Trigonal SrLaPd2P2 from first principles

SrLaPd2P2 was derived from SrLaPt2P2 (P-3m1) by replacing Pt by Pd.

Structure relaxed by r2SCAN in our DFT code. Relaxed separately: the hybrid HSE06 (our DFT code), PBEsol (our DFT code) and the machine-learned potential PET-MAD-S 1.6.

Computing times, on virtual CPUs of a shared AMD EPYC server
Method | k-points | One run
r2SCAN (our DFT code) | 11×11×5 | 46 s on 1 CPU
PBEsol (our DFT code) | 11×11×5 | 29 s on 1 CPU
SCAN (GPAW) | 11×11×5 | not given
HSE06 (our DFT code) | 9×9×4 | 42 s on 4 CPUs
PET-MAD-S 1.6 | n/a | under 1 s on 1 CPU
One run is the wall time to compute the 6-atom cell from scratch, at fixed geometry with those k-points, plus any analysis of its bands, orbitals and charges, which differs between methods.

The formation energy's elemental references include orthorhombic P. HSE06 tends to make a metal's bands too wide and its moments too large, so a GGA is often nearer to measurement. The density of states is a broadened average over interpolated bands, and can be 20% or more from the value at the Fermi level itself.

The crystal is trigonal, P-3m1 (No. 164), with a = 4.211 Å, c = 8.440 Å. Its sites are P 2d (2/3, 1/3, 0.262); Sr 1a (0, 0, 0); La 1b (0, 0, 1/2); Pd 2d (1/3, 2/3, 0.255).

Property | r2SCAN | HSE06 | PBEsol | PET-MAD-S 1.6
Formation energy (eV/atom) | −1.307 | −1.349 | −1.206 | −1.311
Volume per atom (Å³) | 21.60 | 21.47 | 20.92 | 21.55
Bulk modulus (GPa) | n/a | 91 | 95 | 75
Density of states at E_F (states/eV per atom) | 0.23 | 0.20 | 0.24 | n/a
Shear modulus (GPa) | n/a | n/a | 43 | 36
Debye temperature from elasticity (K) | n/a | n/a | 306 | 284
Highest phonon at Γ (cm⁻¹) | 284 | 278 | 300 | 239

It has no band gap in r2SCAN, and the states at the Fermi level are mainly P p and Pd d. It has none in HSE06 either.

At 0 K, r2SCAN finds no imaginary vibration at the zone centre.